Relaxed structures: Ba2SrSi6

Films of Ba2SrSi6 with (010) faces were cut to different thicknesses. Each has the bulk's composition, and bare surfaces. Indices refer to the conventional cell of the ordered crystal (C2/m). On the hexagonal axes of the simpler crystal in which Sr and Ba aren't told apart, (010) is of the type {11-20}. The in-plane lattice was held at the bulk's, and all atoms relaxed.

The (010) surface of Ba2SrSi6 (C2/m), 4.0 Å film, relaxed in PBEsol:
18
Lattice="5.1568 -0.0003 0 -0.0742 20.7981 0 0 0 15.0077" pbc="T T F"
Ba -0.013 3.519 6.214
Ba -0.062 17.279 6.214
Si 2.572 1.149 6.277
Si 2.51 19.648 6.277
Si 2.559 5.896 6.579
Si 2.524 14.902 6.579
Si 2.548 8.177 6.664
Sr -0.037 10.399 6.711
Si 2.534 12.621 6.664
Sr 0 0 8.297
Si 2.571 2.222 8.344
Si 2.511 18.576 8.344
Si 2.561 4.503 8.429
Si 2.521 16.295 8.429
Si 2.547 9.249 8.73
Si 2.535 11.548 8.73
Ba -0.024 6.88 8.793
Ba -0.05 13.918 8.793

The (010) surface of Ba2SrSi6 (C2/m), 6.0 Å film, relaxed in PBEsol:
27
Lattice="5.1568 -0.0003 0 -0.0742 20.7981 0 0 0 17.0154" pbc="T T F"
Ba -0.011 3.481 6.138
Ba 5.094 17.317 6.138
Sr -0.037 10.399 6.255
Si 2.573 1.179 6.414
Si 2.561 5.778 6.399
Si 2.552 8.16 6.39
Si 2.531 12.637 6.39
Si 2.522 15.02 6.399
Si 2.51 19.619 6.414
Sr 0 0 8.508
Si 2.572 2.278 8.508
Si 2.561 4.678 8.508
Ba -0.021 6.958 8.508
Si 2.554 9.205 8.508
Si 2.529 11.592 8.508
Ba 5.104 13.84 8.508
Si 2.522 16.119 8.508
Si 2.51 18.52 8.508
Si 2.573 1.179 10.602
Si 2.561 5.778 10.617
Si 2.552 8.16 10.625
Si 2.531 12.637 10.625
Si 2.522 15.02 10.617
Si 2.51 19.619 10.602
Sr -0.037 10.399 10.76
Ba -0.011 3.481 10.877
Ba 5.094 17.317 10.877

The (010) surface of Ba2SrSi6 (C2/m), 8.0 Å film, relaxed in PBEsol:
36
Lattice="5.1568 -0.0003 0 -0.0742 20.7981 0 0 0 19.023" pbc="T T F"
Ba 0.046 3.506 6.145
Ba 5.037 17.292 6.145
Sr -0.037 10.399 6.348
Si 2.578 1.175 6.353
Si 2.55 5.817 6.379
Si 2.542 8.183 6.415
Si 2.541 12.615 6.415
Si 2.533 14.98 6.379
Si 2.505 19.623 6.353
Sr 0 0 8.344
Si 2.59 2.27 8.429
Si 2.672 4.68 8.445
Ba 0.028 6.954 8.436
Ba 5.054 13.844 8.436
Si 2.411 16.118 8.445
Si 2.493 18.527 8.429
Si 2.754 9.221 8.514
Si 2.329 11.577 8.514
Si 2.366 1.178 10.509
Si 2.717 19.62 10.509
Ba 5.092 3.445 10.587
Si 2.448 5.719 10.578
Si 2.53 8.128 10.594
Si 2.553 12.669 10.594
Si 2.635 15.079 10.578
Ba -0.009 17.353 10.587
Sr -0.037 10.399 10.679
Si 2.578 2.216 12.608
Si 2.57 4.581 12.644
Si 2.513 16.216 12.644
Si 2.504 18.582 12.608
Sr 0 0 12.675
Si 2.542 9.224 12.67
Si 2.541 11.574 12.67
Ba 5.074 6.892 12.878
Ba 0.009 13.905 12.878
